ScAlO3 (R3m)

This crystal was derived from GaAlO3 (R3m; itself made from Al2O3 by substitution) by replacing Ga by Sc.

Method
We optimised the atoms and lattice with plane-wave PBE+D3(BJ) in VASP, keeping the symmetry. We then ran G0W0@PBE (VASP) on the result. For comparison we relaxed it with the machine-learned potential MACE-MPA-0+D3(BJ).

Computing times, on virtual CPUs of a shared server
Method | k-points | One run
PBE+D3(BJ) (VASP) | 9×9×9 | 55 s on 1 CPU
G0W0@PBE (VASP) | 4×4×4 | 5.8 min on 12 CPUs
MACE-MPA-0+D3(BJ) | n/a | under 1 s on 1 CPU
One run is the wall time to compute the 5-atom cell from scratch, at fixed geometry with those k-points, plus any analysis of its bands, orbitals and charges, which differs between methods.

A machine-learned potential finds that this structure, once disturbed, distorts and gains at least 304 meV per atom. The G0W0@PBE gap is rough, as its k-mesh is coarse. In PBE+D3(BJ), the conduction edge lies off the points of symmetry and was only roughly located, which at times puts the electron mass 10% or more off.

Properties
Property | Method and value
Band gap (eV) | PBE+D3(BJ) gives 2.76, G0W0@PBE gives 4.81
Formation energy (eV/atom) | PBE+D3(BJ) gives −2.957, MACE-MPA-0+D3(BJ) gives −3.104
Volume per atom (Å³) | PBE+D3(BJ) gives 11.16, MACE-MPA-0+D3(BJ) gives 11.00
Mean static permittivity | PBE+D3(BJ) gives 26.5
Harmonic-mean electron mass (m_e) | PBE+D3(BJ) gives 0.750
Harmonic-mean hole mass (m_e) | PBE+D3(BJ) gives 1.17

In PBE+D3(BJ) the gap is indirect; the valence edge is mainly O p; the conduction edge is mainly Sc d.

Stability
At 0 K, PBE+D3(BJ) finds it unstable against strain.

Structure
The crystal is trigonal (R3m). Its primitive cell in extended XYZ format, in Å:
5
Lattice="1.6216 2.8087 0 -1.6216 2.8087 0 0 -1.8725 6.1259" pbc="T T T"
O 0 3.745 5.441
O 0 1.872 1.656
O 0 0 3.435
Al 0 3.745 2.669
Sc 0 0 5.733

Sc has 5 O at 1.90 to 2.30 Å; Al has 6 O at 2.02 to 2.13 Å.